Computed properties of Y2Ir2Ag (Immm)

The starting structure is a calculated one from the Alexandria database (agm005933089).

Method
The DFT code relaxed the cell in r2SCAN, with the DFT code's soft PAW datasets, plane waves to 500 eV, Gaussian smearing of 0.1 eV. A copy was also relaxed with the hybrid HSE06.

Computing times, on virtual CPUs of a shared AMD EPYC server
Method | k-points | One run
r2SCAN | 11×11×11 | 2.1 min on 1 CPU
r2SCAN+SOC | 11×11×11 | 90 s on 4 CPUs
HSE06 | 9×9×9 | 78 s on 8 CPUs
One run is the wall time to compute the 5-atom cell from scratch, at fixed geometry with those k-points, plus any analysis of its bands, orbitals and charges, which differs between methods.

The plasma energy is the unscreened one, from the bands' slopes on the Fermi surface, which was sampled on a fine grid of its own, and not on the k-mesh. It is not the plasmon's energy, which is shifted by transitions between bands. Among metals that have been measured, Drude fits to optical data mostly come within 10% of such values for simple and noble metals. They are up to about 40% lower for transition metals and their compounds, and lower still for strongly correlated ones. The mean over directions is a root mean square. Spin-orbit coupling can matter with Ir: in tests on metals with 5d elements, it lowered the plasma energy by 5% typically and 17% at most. The resistivity is only the part that phonons cause in a perfect, ordered crystal, by the Boltzmann equation with harmonic phonons and no thermal expansion. In tests, half of 74 compounds measured 1.1 to 2 times r2SCAN's value, or 1.2 to 2.1 times PBEsol's, in part from their defects. A quarter measured more, carbides often several times as much, and a few about a third less than was computed. Spin-orbit coupling is left out, and can matter with Ir: in tests with Ta, W, Re, Ir and Pt, leaving it out put the resistivity 4 to 36% low. The mean over directions is the inverse of the mean conductivity, and is near a polycrystal's value. HSE06 tends to make a metal's bands too wide and its moments too large, so a GGA is often nearer to measurement.

Properties
Method | Formation energy (eV/atom) | Volume per atom (Å³) | Resistivity from phonons at 300 K (mean over directions), in μΩ cm | Drude plasma energy (mean over directions), in eV
r2SCAN | −0.696 | 20.74 | 28.2 | 4.15
HSE06 | −0.708 | 20.72 | n/a | n/a

It has no band gap in r2SCAN, and the states at the Fermi level are mainly Ir d and Y d. It has none in HSE06 either.

Stability
At 0 K, r2SCAN finds no imaginary vibration in a supercell of 320 atoms.

Structure
data_Y2Ir2Ag
_symmetry_space_group_name_H-M 'Immm'
_symmetry_Int_Tables_number 71
_cell_length_a 4.427
_cell_length_b 5.82
_cell_length_c 8.048
_cell_angle_alpha 90
_cell_angle_beta 90
_cell_angle_gamma 90
loop_
_atom_site_label
_atom_site_fract_x
_atom_site_fract_y
_atom_site_fract_z
Y1 0 0 0.2903
Ag1 0.5 0 0
Ir1 0 0.2859 0